Relaxed structures: Cs2NaLaCl6

One point defect at a time was put into Cs2NaLaCl6: Cs vacancy; Cl interstitial. The perfect cell has 30 atoms. Its lattice was held, and the atoms relaxed.

A neutral Cs vacancy in Cs2NaLaCl6 (Fm-3m), 30-atom cell, spin-polarized, relaxed in r2SCAN (VASP) (doubtful: the cell's symmetry or starting geometry may have kept it from a lower structure):
{"group": "I-4m2", "cell": {"a": 7.764, "c": 32.941}, "sites": [["Cl", "4e", 0, 0, 0.0837], ["Cl", "4e", 0, 0, 0.2489], ["Cl", "4e", 0, 0, 0.4172], ["Cl", "8g", 0.2482, 0.2482, 0.5], ["Cl", "16j", 0.2408, 0.2561, 0.1617], ["Cs", "2c", 0, 0.5, 0.25], ["Cs", "4f", 0, 0.5, 0.0821], ["Cs", "4f", 0, 0.5, 0.5853], ["La", "2a", 0, 0, 0], ["La", "4e", 0, 0, 0.3321], ["Na", "2b", 0, 0, 0.5], ["Na", "4e", 0, 0, 0.1674]]}

A neutral Cs vacancy in Cs2NaLaCl6 (Fm-3m), 30-atom cell, spin-polarized, relaxed in PBEsol (VASP) (doubtful: the cell's symmetry or starting geometry may have kept it from a lower structure):
{"group": "I-4m2", "cell": {"a": 7.712, "c": 32.72}, "sites": [["Cl", "4e", 0, 0, 0.0834], ["Cl", "4e", 0, 0, 0.2497], ["Cl", "4e", 0, 0, 0.4174], ["Cl", "8g", 0.249, 0.249, 0.5], ["Cl", "16j", 0.2412, 0.2579, 0.1602], ["Cs", "2c", 0, 0.5, 0.25], ["Cs", "4f", 0, 0.5, 0.0825], ["Cs", "4f", 0, 0.5, 0.5852], ["La", "2a", 0, 0, 0], ["La", "4e", 0, 0, 0.3325], ["Na", "2b", 0, 0, 0.5], ["Na", "4e", 0, 0, 0.1676]]}

A neutral Cl interstitial in Cs2NaLaCl6 (Fm-3m), 30-atom cell, spin-polarized, relaxed in r2SCAN (VASP) (doubtful: the cell's symmetry or starting geometry may have kept it from a lower structure):
{"group": "Immm", "cell": {"a": 7.764, "b": 7.764, "c": 32.941}, "sites": [["Cl", "2d", 0, 0.5, 0], ["Cl", "4i", 0, 0, 0.0843], ["Cl", "4i", 0, 0, 0.2488], ["Cl", "4i", 0, 0, 0.4158], ["Cl", "8n", 0.2161, 0.2804, 0.5], ["Cl", "16o", 0.2493, 0.247, 0.1693], ["Cs", "4j", 0, 0.5, 0.0991], ["Cs", "4j", 0, 0.5, 0.2512], ["Cs", "4j", 0, 0.5, 0.4164], ["La", "2a", 0, 0, 0], ["La", "4i", 0, 0, 0.3322], ["Na", "2c", 0, 0, 0.5], ["Na", "4i", 0, 0, 0.1666]]}

A neutral Cl interstitial in Cs2NaLaCl6 (Fm-3m), 30-atom cell, spin-polarized, relaxed in PBEsol (VASP) (doubtful: the cell's symmetry or starting geometry may have kept it from a lower structure):
{"group": "Immm", "cell": {"a": 7.712, "b": 7.712, "c": 32.72}, "sites": [["Cl", "2d", 0, 0.5, 0], ["Cl", "4i", 0, 0, 0.0839], ["Cl", "4i", 0, 0, 0.249], ["Cl", "4i", 0, 0, 0.4156], ["Cl", "8n", 0.216, 0.283, 0.5], ["Cl", "16o", 0.2495, 0.2484, 0.1694], ["Cs", "4j", 0, 0.5, 0.0993], ["Cs", "4j", 0, 0.5, 0.2516], ["Cs", "4j", 0, 0.5, 0.4171], ["La", "2a", 0, 0, 0], ["La", "4i", 0, 0, 0.3322], ["Na", "2c", 0, 0, 0.5], ["Na", "4i", 0, 0, 0.1666]]}
